Relaxed structures: K2PbSiTe4

Biaxial strain was applied to K2PbSiTe4 in the (001) plane. Positive strain is tensile. Indices refer to the conventional cell of the ordered crystal (C2/m). The atoms and the rest of the lattice relaxed, so that the only stress is the imposed one.

K2PbSiTe4 (C2/m), -1.5% biaxial strain in the (001) plane, relaxed in PBE:
{"group": "C2/m", "cell": {"a": 16.582, "b": 4.152, "c": 7.995, "beta": 102.43}, "sites": [["K", "4i", 0.2342, 0.5, 0.2386], ["Pb", "2a", 0, 0, 0], ["Si", "2d", 0, 0.5, 0.5], ["Te", "4i", 0.096, 0, 0.4055], ["Te", "4i", 0.1049, 0.5, 0.8227]]}

K2PbSiTe4 (C2/m), -0.75% biaxial strain in the (001) plane, relaxed in PBE:
{"group": "C2/m", "cell": {"a": 16.708, "b": 4.184, "c": 7.949, "beta": 102.2}, "sites": [["K", "4i", 0.235, 0.5, 0.2397], ["Pb", "2a", 0, 0, 0], ["Si", "2d", 0, 0.5, 0.5], ["Te", "4i", 0.0954, 0, 0.4049], ["Te", "4i", 0.1045, 0.5, 0.8232]]}

K2PbSiTe4 (C2/m), +0.75% biaxial strain in the (001) plane, relaxed in PBE:
{"group": "C2/m", "cell": {"a": 16.96, "b": 4.247, "c": 7.86, "beta": 101.83}, "sites": [["K", "4i", 0.2365, 0.5, 0.2415], ["Pb", "2a", 0, 0, 0], ["Si", "2d", 0, 0.5, 0.5], ["Te", "4i", 0.0942, 0, 0.4045], ["Te", "4i", 0.1036, 0.5, 0.8242]]}

K2PbSiTe4 (C2/m), +1.5% biaxial strain in the (001) plane, relaxed in PBE:
{"group": "C2/m", "cell": {"a": 17.087, "b": 4.279, "c": 7.81, "beta": 101.61}, "sites": [["K", "4i", 0.2372, 0.5, 0.2423], ["Pb", "2a", 0, 0, 0], ["Si", "2d", 0, 0.5, 0.5], ["Te", "4i", 0.0937, 0, 0.4043], ["Te", "4i", 0.1032, 0.5, 0.825]]}

K2PbSiTe4 (C2/m), +1.5% biaxial strain in the (001) plane, other dimensions held, relaxed in PBE:
{"group": "C2/m", "cell": {"a": 17.086, "b": 4.279, "c": 7.91, "beta": 102.19}, "sites": [["K", "4i", 0.2371, 0.5, 0.242], ["Pb", "2a", 0, 0, 0], ["Si", "2d", 0, 0.5, 0.5], ["Te", "4i", 0.0935, 0, 0.4053], ["Te", "4i", 0.1027, 0.5, 0.8245]]}
